Relaxed structures: W3MoO12

Biaxial strain was applied to W3MoO12 in the (010) plane. Positive strain is tensile. Indices refer to the conventional cell of the ordered crystal (Pmmm). On the cubic axes of the simpler crystal in which Mo and W aren't told apart, (010) is of the type {110}. The atoms and the rest of the lattice relaxed, so that the only stress is the imposed one.

W3MoO12 (Pmmm), unstable to distortion according to a learned potential, relaxed in r2SCAN (VASP):
{"group": "Pmmm", "cell": {"a": 3.804, "b": 5.381, "c": 10.758}, "sites": [["Mo", "1g", 0, 0.5, 0.5], ["O", "1f", 0.5, 0.5, 0], ["O", "1h", 0.5, 0.5, 0.5], ["O", "2s", 0.5, 0, 0.2511], ["O", "4u", 0, 0.2499, 0.1252], ["O", "4u", 0, 0.2507, 0.3755], ["W", "1e", 0, 0.5, 0], ["W", "2q", 0, 0, 0.2506]]}

W3MoO12 (Pmmm), unstable to distortion according to a learned potential, relaxed in PBEsol (VASP):
{"group": "Pmmm", "cell": {"a": 3.804, "b": 5.379, "c": 10.758}, "sites": [["Mo", "1g", 0, 0.5, 0.5], ["O", "1f", 0.5, 0.5, 0], ["O", "1h", 0.5, 0.5, 0.5], ["O", "2s", 0.5, 0, 0.2512], ["O", "4u", 0, 0.2499, 0.1252], ["O", "4u", 0, 0.2508, 0.3756], ["W", "1e", 0, 0.5, 0], ["W", "2q", 0, 0, 0.2507]]}

W3MoO12 (Pmmm), unstable to distortion according to a learned potential, relaxed in vdW-DF (SIESTA):
{"group": "Pmmm", "cell": {"a": 3.847, "b": 5.442, "c": 10.882}, "sites": [["Mo", "1g", 0, 0.5, 0.5], ["O", "1f", 0.5, 0.5, 0], ["O", "1h", 0.5, 0.5, 0.5], ["O", "2s", 0.5, 0, 0.2505], ["O", "4u", 0, 0.25, 0.125], ["O", "4u", 0, 0.2501, 0.3751], ["W", "1e", 0, 0.5, 0], ["W", "2q", 0, 0, 0.2502]]}

W3MoO12 (Pmmm), -1.6% biaxial strain in the (010) plane, relaxed in r2SCAN (VASP):
{"group": "Pmmm", "cell": {"a": 3.744, "b": 5.448, "c": 10.586}, "sites": [["Mo", "1g", 0, 0.5, 0.5], ["O", "1f", 0.5, 0.5, 0], ["O", "1h", 0.5, 0.5, 0.5], ["O", "2s", 0.5, 0, 0.2513], ["O", "4u", 0, 0.2499, 0.1252], ["O", "4u", 0, 0.2508, 0.3755], ["W", "1e", 0, 0.5, 0], ["W", "2q", 0, 0, 0.2507]]}

W3MoO12 (Pmmm), -1.6% biaxial strain in the (010) plane, relaxed in PBEsol (VASP):
{"group": "Pmmm", "cell": {"a": 3.743, "b": 5.447, "c": 10.586}, "sites": [["Mo", "1g", 0, 0.5, 0.5], ["O", "1f", 0.5, 0.5, 0], ["O", "1h", 0.5, 0.5, 0.5], ["O", "2s", 0.5, 0, 0.2515], ["O", "4u", 0, 0.2498, 0.1252], ["O", "4u", 0, 0.2509, 0.3756], ["W", "1e", 0, 0.5, 0], ["W", "2q", 0, 0, 0.2508]]}

W3MoO12 (Pmmm), -1.6% biaxial strain in the (010) plane, relaxed in vdW-DF (SIESTA):
{"group": "Pmmm", "cell": {"a": 3.785, "b": 5.511, "c": 10.708}, "sites": [["Mo", "1g", 0, 0.5, 0.5], ["O", "1f", 0.5, 0.5, 0], ["O", "1h", 0.5, 0.5, 0.5], ["O", "2s", 0.5, 0, 0.2505], ["O", "4u", 0, 0.25, 0.125], ["O", "4u", 0, 0.2501, 0.3751], ["W", "1e", 0, 0.5, 0], ["W", "2q", 0, 0, 0.2502]]}

W3MoO12 (Pmmm), -0.8% biaxial strain in the (010) plane, relaxed in r2SCAN (VASP):
{"group": "Pmmm", "cell": {"a": 3.774, "b": 5.414, "c": 10.672}, "sites": [["Mo", "1g", 0, 0.5, 0.5], ["O", "1f", 0.5, 0.5, 0], ["O", "1h", 0.5, 0.5, 0.5], ["O", "2s", 0.5, 0, 0.2512], ["O", "4u", 0, 0.2499, 0.1252], ["O", "4u", 0, 0.2507, 0.3755], ["W", "1e", 0, 0.5, 0], ["W", "2q", 0, 0, 0.2506]]}

W3MoO12 (Pmmm), -0.8% biaxial strain in the (010) plane, relaxed in PBEsol (VASP):
{"group": "Pmmm", "cell": {"a": 3.773, "b": 5.413, "c": 10.672}, "sites": [["Mo", "1g", 0, 0.5, 0.5], ["O", "1f", 0.5, 0.5, 0], ["O", "1h", 0.5, 0.5, 0.5], ["O", "2s", 0.5, 0, 0.2513], ["O", "4u", 0, 0.2499, 0.1252], ["O", "4u", 0, 0.2509, 0.3756], ["W", "1e", 0, 0.5, 0], ["W", "2q", 0, 0, 0.2507]]}

W3MoO12 (Pmmm), -0.8% biaxial strain in the (010) plane, relaxed in vdW-DF (SIESTA):
{"group": "Pmmm", "cell": {"a": 3.816, "b": 5.476, "c": 10.795}, "sites": [["Mo", "1g", 0, 0.5, 0.5], ["O", "1f", 0.5, 0.5, 0], ["O", "1h", 0.5, 0.5, 0.5], ["O", "2s", 0.5, 0, 0.2505], ["O", "4u", 0, 0.25, 0.125], ["O", "4u", 0, 0.2501, 0.3751], ["W", "1e", 0, 0.5, 0], ["W", "2q", 0, 0, 0.2502]]}

W3MoO12 (Pmmm), +0.8% biaxial strain in the (010) plane, relaxed in r2SCAN (VASP):
{"group": "Pmmm", "cell": {"a": 3.835, "b": 5.347, "c": 10.845}, "sites": [["Mo", "1g", 0, 0.5, 0.5], ["O", "1f", 0.5, 0.5, 0], ["O", "1h", 0.5, 0.5, 0.5], ["O", "2s", 0.5, 0, 0.251], ["O", "4u", 0, 0.2499, 0.1252], ["O", "4u", 0, 0.2506, 0.3755], ["W", "1e", 0, 0.5, 0], ["W", "2q", 0, 0, 0.2506]]}

W3MoO12 (Pmmm), +0.8% biaxial strain in the (010) plane, relaxed in PBEsol (VASP):
{"group": "Pmmm", "cell": {"a": 3.834, "b": 5.346, "c": 10.844}, "sites": [["Mo", "1g", 0, 0.5, 0.5], ["O", "1f", 0.5, 0.5, 0], ["O", "1h", 0.5, 0.5, 0.5], ["O", "2s", 0.5, 0, 0.2512], ["O", "4u", 0, 0.2499, 0.1252], ["O", "4u", 0, 0.2508, 0.3756], ["W", "1e", 0, 0.5, 0], ["W", "2q", 0, 0, 0.2507]]}

W3MoO12 (Pmmm), +0.8% biaxial strain in the (010) plane, relaxed in vdW-DF (SIESTA):
{"group": "Pmmm", "cell": {"a": 3.878, "b": 5.408, "c": 10.969}, "sites": [["Mo", "1g", 0, 0.5, 0.5], ["O", "1f", 0.5, 0.5, 0], ["O", "1h", 0.5, 0.5, 0.5], ["O", "2s", 0.5, 0, 0.2504], ["O", "4u", 0, 0.25, 0.125], ["O", "4u", 0, 0.2501, 0.375], ["W", "1e", 0, 0.5, 0], ["W", "2q", 0, 0, 0.2501]]}

W3MoO12 (Pmmm), +1.6% biaxial strain in the (010) plane, relaxed in r2SCAN (VASP):
{"group": "Pmmm", "cell": {"a": 3.865, "b": 5.315, "c": 10.931}, "sites": [["Mo", "1g", 0, 0.5, 0.5], ["O", "1f", 0.5, 0.5, 0], ["O", "1h", 0.5, 0.5, 0.5], ["O", "2s", 0.5, 0, 0.2509], ["O", "4u", 0, 0.2499, 0.1252], ["O", "4u", 0, 0.2506, 0.3754], ["W", "1e", 0, 0.5, 0], ["W", "2q", 0, 0, 0.2505]]}

W3MoO12 (Pmmm), +1.6% biaxial strain in the (010) plane, relaxed in PBEsol (VASP):
{"group": "Pmmm", "cell": {"a": 3.865, "b": 5.313, "c": 10.931}, "sites": [["Mo", "1g", 0, 0.5, 0.5], ["O", "1f", 0.5, 0.5, 0], ["O", "1h", 0.5, 0.5, 0.5], ["O", "2s", 0.5, 0, 0.2511], ["O", "4u", 0, 0.2499, 0.1252], ["O", "4u", 0, 0.2507, 0.3755], ["W", "1e", 0, 0.5, 0], ["W", "2q", 0, 0, 0.2507]]}

W3MoO12 (Pmmm), +1.6% biaxial strain in the (010) plane, relaxed in vdW-DF (SIESTA):
{"group": "Pmmm", "cell": {"a": 3.908, "b": 5.375, "c": 11.056}, "sites": [["Mo", "1g", 0, 0.5, 0.5], ["O", "1f", 0.5, 0.5, 0], ["O", "1h", 0.5, 0.5, 0.5], ["O", "2s", 0.5, 0, 0.2504], ["O", "4u", 0, 0.25, 0.125], ["O", "4u", 0, 0.2501, 0.375], ["W", "1e", 0, 0.5, 0], ["W", "2q", 0, 0, 0.2501]]}

W3MoO12 (Pmmm), +1.6% biaxial strain in the (010) plane, other dimensions held, relaxed in r2SCAN (VASP):
{"group": "Pmmm", "cell": {"a": 3.865, "b": 5.381, "c": 10.931}, "sites": [["Mo", "1g", 0, 0.5, 0.5], ["O", "1f", 0.5, 0.5, 0], ["O", "1h", 0.5, 0.5, 0.5], ["O", "2s", 0.5, 0, 0.2508], ["O", "4u", 0, 0.25, 0.1251], ["O", "4u", 0, 0.2505, 0.3754], ["W", "1e", 0, 0.5, 0], ["W", "2q", 0, 0, 0.2505]]}

W3MoO12 (Pmmm), +1.6% biaxial strain in the (010) plane, other dimensions held, relaxed in PBEsol (VASP):
{"group": "Pmmm", "cell": {"a": 3.865, "b": 5.379, "c": 10.931}, "sites": [["Mo", "1g", 0, 0.5, 0.5], ["O", "1f", 0.5, 0.5, 0], ["O", "1h", 0.5, 0.5, 0.5], ["O", "2s", 0.5, 0, 0.251], ["O", "4u", 0, 0.2499, 0.1252], ["O", "4u", 0, 0.2506, 0.3755], ["W", "1e", 0, 0.5, 0], ["W", "2q", 0, 0, 0.2506]]}

W3MoO12 (Pmmm), +1.6% biaxial strain in the (010) plane, other dimensions held, relaxed in vdW-DF (SIESTA):
{"group": "Pmmm", "cell": {"a": 3.908, "b": 5.442, "c": 11.056}, "sites": [["Mo", "1g", 0, 0.5, 0.5], ["O", "1f", 0.5, 0.5, 0], ["O", "1h", 0.5, 0.5, 0.5], ["O", "2s", 0.5, 0, 0.2502], ["O", "4u", 0, 0.25, 0.3749], ["O", "4u", 0, 0.25, 0.1249], ["W", "1e", 0, 0.5, 0], ["W", "2q", 0, 0, 0.25]]}
